Monoclinic W4Se5Te3 from first principles

The starting structure is that of WSe2 (P6_3/mmc), with 3/8 of the Se replaced by Te in one ordered arrangement.

How was it computed?
Structure relaxed by rev-vdW-DF2 in the program VASP. Also run on that structure: the hybrid HSE06@PBE (GPAW) and MS2 (VASP).

Computing times, on virtual CPUs of a shared server
Method | k-points | One run
rev-vdW-DF2 (VASP) | 6×10×3 | not given
MS2 (VASP) | 6×10×3 | not given
HSE06@PBE (GPAW) | 3×6×2 | 5 min on 6 CPUs
One run is the wall time to compute the 12-atom cell from scratch, at fixed geometry with those k-points, plus any analysis of its bands, orbitals and charges, which differs between methods.

The HSE06@PBE k-mesh misses a band edge, which was reached by a step of 0.14 eV along the rev-vdW-DF2 bands. Spin-orbit coupling is left out of the properties listed below, though the crystal holds Te and W.

Where are the atoms?
Monoclinic, Pm (No. 6), with a = 5.859 Å, b = 3.391 Å, c = 13.628 Å, β = 90.9°
Se 1b (0.163, 1/2, 0.8757), 1b (0.834, 1/2, 0.1228), 1a (0.657, 0, 0.6342), 1b (0.841, 1/2, 0.3701), 1a (0.667, 0, 0.8795)
Te 1a (0.336, 0, 0.1106), 1b (0.155, 1/2, 0.6184), 1a (0.347, 0, 0.3824)
W 1b (0.163, 1/2, 0.2468), 1a (0.333, 0, 0.7566), 1a (0.683, 0, 0.2463), 1b (0.822, 1/2, 0.7564)

What does the calculation predict?
Band gap (eV): rev-vdW-DF2 gives 0.82, HSE06@PBE gives 1.26, MS2 gives 0.94
Formation energy (eV/atom): rev-vdW-DF2 gives −0.348
Volume per atom (Å³): rev-vdW-DF2 gives 22.56
Harmonic-mean hole mass (m_e): rev-vdW-DF2 gives 1.18

In rev-vdW-DF2 the gap is indirect; the valence edge is mainly W d; the conduction edge is mainly W d.